Relaxed structures: La3TiAlS7

In La3TiAlS7, one S atom in 14 (site 3 of 3) was replaced by Cl, Se or Br. All runs used one cell of 24 atoms, in which the atoms and the lattice relaxed.

La3TiAlS7 (P63), spin-polarized, relaxed in r2SCAN:
{"group": "P6_3", "cell": {"a": 10.108, "c": 6.295}, "sites": [["Al", "2b", "1/3", "2/3", 0.4002], ["La", "6c", 0.1488, 0.3773, 0.976], ["S", "2b", "1/3", "2/3", 0.7553], ["S", "6c", 0.0922, 0.2275, 0.5533], ["S", "6c", 0.0992, 0.5763, 0.2574], ["Ti", "2a", 0, 0, 0.3001]]}

La3TiAlS7 (P63), spin-polarized, relaxed in PBEsol:
{"group": "P6_3", "cell": {"a": 10.007, "c": 6.131}, "sites": [["Al", "2b", "1/3", "2/3", 0.5999], ["La", "6c", 0.1486, 0.7721, 0.0227], ["S", "2b", "1/3", "2/3", 0.237], ["S", "6c", 0.0912, 0.8646, 0.4502], ["S", "6c", 0.0957, 0.52, 0.7425], ["Ti", "2a", 0, 0, 0.2009]]}

La3TiAlS7 (P63), spin-polarized, relaxed in HSE06:
{"group": "P6_3", "cell": {"a": 10.076, "c": 6.299}, "sites": [["Al", "2b", "1/3", "2/3", 0.5983], ["La", "6c", 0.1479, 0.7711, 0.0217], ["S", "2b", "1/3", "2/3", 0.2427], ["S", "6c", 0.093, 0.8619, 0.4487], ["S", "6c", 0.0995, 0.5225, 0.7431], ["Ti", "2a", 0, 0, 0.2026]]}

Cl substituting for S (site 3 of 3) in La3TiAlS7 (P63), 1 in 14, spin-polarized, relaxed in r2SCAN:
24
Lattice="-0.0266 -0.0058 6.2519 10.1027 -0.0426 -0.0432 -5.0882 8.8153 0.0137" pbc="T T T"
S 8.223 0.793 0.265
S 1.638 1.2 0.299
S 5.26 6.713 0.294
S 5.062 2.93 1.605
S 1.616 4.588 1.599
S 0.204 7.917 1.594
Cl -1.844 5.085 1.674
Ti 4.994 8.757 1.827
Al 0.137 5.926 2.563
La 7.04 1.258 2.97
La 2.625 1.947 2.96
La 5.269 5.489 3.012
S -0.243 2.022 3.414
S 3.311 7.562 3.407
S -3.256 7.944 3.423
S 4.756 0.861 4.731
S 6.92 3.736 4.712
S 3.325 4.143 4.754
S -0.077 5.85 4.753
Ti 4.981 8.752 4.957
Al 5.017 2.92 5.623
La -0.383 3.21 6.027
La -2.098 7.572 6.038
La 2.375 6.799 6.089

Cl substituting for S (site 3 of 3) in La3TiAlS7 (P63), 1 in 14, spin-polarized, relaxed in PBEsol:
24
Lattice="-0.0252 -0.0057 5.9063 10.1226 -0.0409 -0.0385 -5.0968 8.8301 0.0118" pbc="T T T"
S 8.207 0.739 0.142
S 1.611 1.251 0.176
S 5.321 6.726 0.172
S 1.587 4.538 1.532
S 0.269 7.938 1.529
Cl -1.88 5.151 1.608
Ti 5.004 8.772 1.635
S 5.07 2.933 1.65
Al 0.137 5.932 2.458
La 2.583 2.006 2.847
La 7.044 1.198 2.869
La 5.375 5.518 2.899
S -0.296 2.024 3.118
S 3.355 7.525 3.112
S -3.226 8.011 3.127
S 4.711 0.864 4.497
S 6.975 3.697 4.487
S 3.367 4.21 4.514
S -0.097 5.854 4.627
Ti 4.997 8.769 4.592
Al 5.03 2.929 5.346
La -0.464 3.197 5.756
La 2.423 6.754 5.8
La -2.085 7.65 5.769

Cl substituting for S (site 3 of 3) in La3TiAlS7 (P63), 1 in 14, spin-polarized, relaxed in HSE06:
24
Lattice="-0.0294 -0.0061 6.2318 10.0786 -0.0473 -0.0477 -5.0803 8.7925 0.0154" pbc="T T T"
S 8.19 0.792 0.264
S 1.641 1.203 0.304
S 5.249 6.676 0.296
S 5.044 2.919 1.61
S 1.611 4.567 1.584
S 0.211 7.894 1.577
Cl -1.831 5.08 1.656
Ti 4.973 8.727 1.815
Al 0.145 5.911 2.557
La 7.02 1.244 2.963
La 2.607 1.943 2.956
La 5.251 5.476 3.008
S -0.25 2.028 3.399
S 3.282 7.525 3.389
S -3.243 7.919 3.409
S 4.73 0.858 4.705
S 6.899 3.712 4.686
S 3.315 4.136 4.732
S -0.08 5.834 4.746
Ti 4.962 8.723 4.937
Al 4.998 2.909 5.607
La -0.387 3.193 6.008
La -2.105 7.558 6.019
La 2.373 6.781 6.072

Se substituting for S (site 3 of 3) in La3TiAlS7 (P63), 1 in 14, spin-polarized, relaxed in r2SCAN:
24
Lattice="-0.0072 0.0079 6.3295 10.1652 -0.0568 -0.0119 -5.1319 8.7433 0.0172" pbc="T T T"
S 8.334 0.782 0.347
S 1.655 1.126 0.34
S 5.272 6.715 0.345
S 5.018 2.882 1.6
S 1.671 4.561 1.639
S 0.236 7.854 1.628
Se -1.988 4.911 1.667
Ti -5.122 8.741 1.927
Al 0.037 5.811 2.555
La 7.05 1.35 2.984
La 2.652 1.949 3.006
La 5.352 5.421 3.026
S -0.232 1.977 3.499
S 3.366 7.579 3.512
S -3.306 7.911 3.545
S 4.804 0.844 4.773
S 6.936 3.701 4.791
S 3.361 4.126 4.809
S 0 5.827 4.79
Ti 10.145 -0.046 5.06
Al 5.037 2.893 5.69
La -0.335 3.261 6.135
La 2.381 6.755 6.184
La -2.015 7.407 6.165

Se substituting for S (site 3 of 3) in La3TiAlS7 (P63), 1 in 14, spin-polarized, relaxed in PBEsol:
24
Lattice="-0.0111 0.0088 6.2224 9.9822 -0.0336 -0.0183 -5.0202 8.6318 0.0216" pbc="T T T"
S 8.206 0.797 0.313
S 1.609 1.121 0.337
S 5.163 6.654 0.34
S 4.948 2.859 1.596
S 1.695 4.506 1.614
Se -1.981 4.83 1.64
S 0.23 7.811 1.6
Ti 9.975 -0.029 1.862
Al 0.043 5.755 2.504
La 6.975 1.356 2.921
La 2.635 1.907 2.955
La 5.236 5.354 2.977
S -0.194 1.949 3.441
S 3.337 7.498 3.452
S -3.252 7.806 3.466
S 4.74 0.8 4.688
S 6.857 3.69 4.705
S 3.261 4.089 4.734
S -0.011 5.771 4.733
Ti -0.006 0.007 4.991
Al 4.958 2.859 5.586
La -0.304 3.245 6.026
La 2.32 6.707 6.079
La -2.017 7.315 6.059

Se substituting for S (site 3 of 3) in La3TiAlS7 (P63), 1 in 14, spin-polarized, relaxed in HSE06:
24
Lattice="-0.0033 0.0052 6.2613 10.1838 -0.0463 -0.0055 -5.1321 8.7621 0.0101" pbc="T T T"
S 8.311 0.779 0.314
S 1.659 1.179 0.303
S 5.306 6.71 0.305
S 5.038 2.897 1.617
S 1.642 4.549 1.612
Se -1.996 4.969 1.643
S 0.276 7.861 1.609
Ti 0 0.001 1.866
Al 0.04 5.824 2.537
La 7.077 1.318 2.957
La 2.645 1.978 2.998
La 5.41 5.449 3.029
S -0.236 2.017 3.458
S 3.378 7.552 3.469
S -3.272 7.938 3.484
S 4.8 0.86 4.715
S 6.963 3.676 4.733
S 3.404 4.151 4.753
S 0.005 5.842 4.768
Ti 10.158 -0.033 4.997
Al 5.058 2.899 5.641
La -0.385 3.268 6.079
La 2.412 6.736 6.134
La -1.986 7.472 6.116

Br substituting for S (site 3 of 3) in La3TiAlS7 (P63), 1 in 14, spin-polarized, relaxed in r2SCAN:
24
Lattice="-0.0313 -0.0021 6.3044 10.1009 -0.0673 -0.0513 -5.1087 8.8169 0.0225" pbc="T T T"
S 8.244 0.809 0.275
S 1.653 1.168 0.322
S 5.218 6.701 0.311
S 5.03 2.904 1.596
S 1.668 4.608 1.624
S 0.18 7.924 1.604
Br -1.917 4.989 1.705
Ti 4.965 8.736 1.856
Al 0.207 5.952 2.608
La 7.037 1.286 2.97
La 2.632 1.905 2.977
La 5.172 5.46 3.029
S -0.226 2.013 3.451
S 3.265 7.579 3.455
S -3.31 7.922 3.476
S 6.873 3.733 4.736
S 4.762 0.838 4.756
S 3.267 4.102 4.805
S -0.073 5.861 4.79
Ti 4.955 8.736 5.013
Al 4.988 2.9 5.659
La -0.306 3.209 6.039
La 2.347 6.833 6.139
La -2.127 7.551 6.066

Br substituting for S (site 3 of 3) in La3TiAlS7 (P63), 1 in 14, spin-polarized, relaxed in PBEsol:
24
Lattice="-0.0362 -0.0055 6.1956 9.9513 -0.0771 -0.059 -5.0424 8.6999 0.0217" pbc="T T T"
S 8.137 0.793 0.248
S 1.614 1.125 0.308
S 5.124 6.617 0.285
S 4.951 2.856 1.59
S 1.695 4.528 1.594
S 0.169 7.86 1.566
Br -1.904 4.907 1.679
Ti 4.871 8.605 1.813
Al 0.224 5.88 2.559
La 6.938 1.278 2.92
La 2.595 1.849 2.924
La 5.057 5.374 2.965
S -0.221 1.961 3.379
S 3.208 7.486 3.374
S -3.3 7.812 3.403
S 6.79 3.703 4.649
S 4.691 0.778 4.673
S 3.16 4.048 4.726
S -0.092 5.776 4.731
Ti 4.865 8.606 4.916
Al 4.901 2.852 5.552
La -0.283 3.171 5.937
La 2.286 6.752 6.023
La -2.12 7.412 5.965

Br substituting for S (site 3 of 3) in La3TiAlS7 (P63), 1 in 14, spin-polarized, relaxed in HSE06:
24
Lattice="-0.033 -0.0026 6.2823 10.0778 -0.071 -0.0539 -5.1004 8.7974 0.0232" pbc="T T T"
S 8.211 0.802 0.275
S 1.653 1.174 0.328
S 5.212 6.67 0.314
S 5.016 2.896 1.601
S 1.655 4.586 1.606
S 0.19 7.902 1.586
Br -1.909 4.993 1.689
Ti 4.946 8.71 1.845
Al 0.216 5.94 2.605
La 7.017 1.267 2.962
La 2.612 1.909 2.971
La 5.168 5.45 3.024
S -0.236 2.019 3.434
S 3.24 7.541 3.435
S -3.293 7.904 3.459
S 4.734 0.84 4.729
S 6.857 3.708 4.708
S 3.265 4.101 4.779
S -0.075 5.847 4.785
Ti 4.938 8.711 4.993
Al 4.973 2.892 5.642
La -0.32 3.191 6.02
La -2.131 7.546 6.045
La 2.349 6.811 6.121
